Computed properties of WMoSi4 (P21/m)

The starting structure is that of MoSi2 (I4/mmm), with 1/2 of the Mo replaced by W in one ordered arrangement.

Structure relaxed by r2SCAN in the program VASP. Also run on that structure: LDA (GPAW). Relaxed separately: PBEsol (VASP) and the machine-learned potential PET-OMAD-S.

Computing times, on virtual CPUs of a shared server
Method | k-points | One run
r2SCAN (VASP) | 7×7×4 | not given
r2SCAN (GPAW) | 7×7×4 | 3 min on 8 CPUs
PBEsol (VASP) | 7×7×4 | not given
LDA (GPAW) | 7×7×4 | 3.1 min on 4 CPUs
rSCAN (GPAW) | 7×7×4 | 4.5 min on 6 CPUs
PET-OMAD-S | n/a | under 1 s on 1 CPU
One run is the wall time to compute the 12-atom cell from scratch, at fixed geometry with those k-points, plus any analysis of its bands, orbitals and charges, which differs between methods.

The density of states is a broadened average over interpolated bands, and can be 20% or more from the value at the Fermi level itself.

The crystal is monoclinic (P21/m). Its primitive cell in extended XYZ format, in Å:
12
Lattice="4.5169 0 -0.0038 0 4.5391 0 -0.035 0 7.8474" pbc="T T T"
Si 2.805 3.404 1.621
Si 0.577 3.404 0.333
Si 0.526 3.404 5.556
Si 2.815 3.404 4.256
Si 1.667 1.135 3.588
Si 3.956 1.135 2.287
Si 3.905 1.135 7.51
Si 1.677 1.135 6.223
Mo 2.791 3.404 6.866
Mo 1.691 1.135 0.977
W 0.552 3.404 2.94
W 3.93 1.135 4.903

Method | Formation energy (eV/atom) | Bulk modulus (GPa) | Density of states within 0.4 eV of E_F (states/eV per atom)
r2SCAN | −0.385 | n/a | 0.09
PBEsol | −0.527 | n/a | 0.12
PET-OMAD-S | −0.522 | 209 | n/a
LDA | n/a | n/a | 0.13

At 0 K, PET-OMAD-S finds no imaginary vibration in a supercell of 48 atoms.